Crystal record: LaAu2B2C (I4/mmm)

LaAu2B2C was built from LaIr2B2C (I4/mmm) by replacing Ir by Au.

How was it computed?
Our DFT code relaxed the cell in r2SCAN, with our DFT code's soft PAW datasets, plane waves to 500 eV, Gaussian smearing of 0.1 eV. A copy was also relaxed with the hybrid HSE06 (our DFT code) and PBEsol (our DFT code).

Computing times, on virtual CPUs of a shared AMD EPYC server
Method | k-points | One run
r2SCAN (our DFT code) | 10×10×10 | 36 s on 1 CPU
r2SCAN (VASP) | 10×10×10 | not given
PBEsol (our DFT code) | 10×10×10 | 28 s on 1 CPU
r2SCAN+rVV10 (our DFT code) | 10×10×10 | 29 s on 1 CPU
HSE06 (our DFT code) | 8×8×8 | 74 s on 4 CPUs
One run is the wall time to compute the 6-atom cell from scratch, at fixed geometry with those k-points, plus any analysis of its bands, orbitals and charges, which differs between methods.

A machine-learned potential finds that this structure, once disturbed, distorts and gains at least 12 meV per atom. The formation energy's elemental references include diamond-cubic C. HSE06 tends to make a metal's bands too wide and its moments too large, so a GGA is often nearer to measurement. The density of states is a broadened average over interpolated bands, and can be 20% or more from the value at the Fermi level itself.

Where are the atoms?
The crystal is tetragonal, I4/mmm (No. 139), with a = 3.942 Å, c = 11.268 Å. Its sites are B 4e (0, 0, 0.3711); C 2b (0, 0, 1/2); La 2a (0, 0, 0); Au 4d (0, 1/2, 1/4).

What is known of its stability?
At 0 K, r2SCAN finds no imaginary vibration at the zone centre, though the machine-learned potential MACE-MPA-0 finds it unstable, with imaginary vibration at the zone centre (down to 30i cm⁻¹).

What does the calculation predict?
Property | Method and value
Formation energy (eV/atom) | r2SCAN gives −0.314, HSE06 gives −0.255, PBEsol gives −0.276
Volume per atom (Å³) | r2SCAN gives 14.59, HSE06 gives 14.52, PBEsol gives 14.20
Bulk modulus (GPa) | HSE06 gives 152, PBEsol gives 164
Density of states at E_F (states/eV per atom) | r2SCAN gives 0.26, HSE06 gives 0.20, PBEsol gives 0.29
Shear modulus (GPa) | HSE06 gives 61, PBEsol gives 65
Debye temperature from elasticity (K) | HSE06 gives 326, PBEsol gives 336

It has no band gap in r2SCAN. It has none in HSE06 either.